Relaxed structures: PdNiGe2

Films of PdNiGe2 with (010) faces were cut to different thicknesses. Each has the bulk's composition, and bare surfaces. Indices refer to the conventional cell of the ordered crystal (Pmn21). The in-plane lattice was held at the bulk's, and all atoms relaxed.

The (010) surface of PdNiGe2 (Pmn21), 5.6 Å film, relaxed in PBEsol (GPAW):
8
Lattice="5.9896 0 0 0 3.4868 0 0 0 17.7471" pbc="T T F"
Ge 1.855 1.743 6.521
Pd 5.306 1.743 7.48
Ni 1.199 0 7.878
Ge 3.619 0 8.102
Ge 0.624 1.743 9.645
Ni 4.194 1.743 9.869
Pd 2.311 0 10.267
Ge 4.849 0 11.226

The (010) surface of PdNiGe2 (Pmn21), 11.2 Å film, relaxed in PBEsol (GPAW):
16
Lattice="5.9896 0 0 0 3.4868 0 0 0 23.325" pbc="T T F"
Ge 2.328 1.743 6.597
Pd 4.859 1.743 7.385
Ni 1.138 0 7.643
Ge 3.542 0 8.462
Ge 0.463 1.743 9.208
Pd 1.95 0 10.33
Ni 4.161 1.743 10.264
Ge 5.517 0 11.233
Ge 2.522 1.743 12.092
Pd 4.944 1.743 12.995
Ni 1.166 0 13.061
Ge 3.457 0 14.117
Ge 0.548 1.743 14.863
Ni 4.133 1.743 15.682
Pd 1.865 0 15.94
Ge 5.323 0 16.728

The (010) surface of PdNiGe2 (Pmn21), 16.7 Å film, relaxed in PBEsol (GPAW):
24
Lattice="5.9896 0 0 0 3.4868 0 0 0 28.903" pbc="T T F"
Ge 2.317 1.743 6.606
Pd 4.846 1.743 7.393
Ni 1.13 0 7.647
Ge 3.527 0 8.469
Ge 0.458 1.743 9.205
Pd 1.936 0 10.334
Ni 4.147 1.743 10.281
Ge 5.506 0 11.237
Ge 2.498 1.743 12.078
Pd 4.899 1.743 13.002
Ni 1.163 0 13.084
Ge 3.512 0 14.122
Ge 0.517 1.743 14.781
Ni 4.158 1.743 15.819
Pd 1.904 0 15.901
Ge 5.493 0 16.825
Ge 2.511 1.743 17.666
Ni 1.152 0 18.622
Pd 4.93 1.743 18.569
Ge 3.453 0 19.699
Ge 0.532 1.743 20.434
Ni 4.125 1.743 21.256
Pd 1.851 0 21.51
Ge 5.312 0 22.297
